Crystal record: Pt2Ni6GeSi7 (Pm)

The starting structure is that of NiSi (Pnma), with 1/8 of the Si replaced by Ge and 1/4 of the Ni replaced by Pt in one ordered arrangement.

How was it computed?
The geometry is from PBE (420 eV cutoff) under symmetry constraints. Values from the machine-learned potential SevenNet-0 and r2SCAN follow a separate relaxation.

Computing times, on virtual CPUs of a shared Intel Xeon (Granite Rapids) server
Method | k-points | One run
PBE | 6×9×3 | 3.3 min on 2 CPUs
r2SCAN | 6×9×3 | 71 s on 4 CPUs
SevenNet-0 | n/a | under 1 s on 1 CPU
One run is the wall time to compute the 16-atom cell from scratch, at fixed geometry with those k-points, plus any analysis of its bands, orbitals and charges, which differs between methods.

The density of states is a broadened average over interpolated bands, and can be 20% or more from the value at the Fermi level itself. The properties listed below are for a state with no moment on Ni.

Where are the atoms?
The crystal is monoclinic (Pm). Its primitive cell in extended XYZ format, in Å:
16
Lattice="0 5.3193 -0.0012 3.4332 0 0 0 0.0529 -11.5865" pbc="T T T"
Si 1.717 4.309 -3.246
Si 1.717 1.811 -5.327
Si 0 3.621 -0.44
Si 1.717 4.362 -9.313
Si 0 1.047 -8.374
Si 1.717 1.748 -11.095
Si 0 3.544 -6.304
Ni 0 2.705 -3.985
Ni 1.717 2.675 -1.706
Ni 1.717 5.241 -1
Ni 0 2.761 -9.833
Ni 1.717 2.682 -7.666
Ni 0 0.088 -10.516
Ge 0 1.03 -2.25
Pt 0 5.328 -4.651
Pt 1.717 5.346 -6.997

What is known of its stability?
At 0 K, SevenNet-0 finds no imaginary vibration in a supercell of 64 atoms.

What does the calculation predict?
Method | Formation energy (eV/atom) | Volume per atom (Å³) | Bulk modulus (GPa) | Density of states within 0.4 eV of E_F (states/eV per atom)
PBE | −0.511 | 13.22 | n/a | 0.31
SevenNet-0 | −0.524 | 13.17 | 152 | n/a
r2SCAN | −0.492 | 12.90 | n/a | 0.28

It has no band gap in PBE.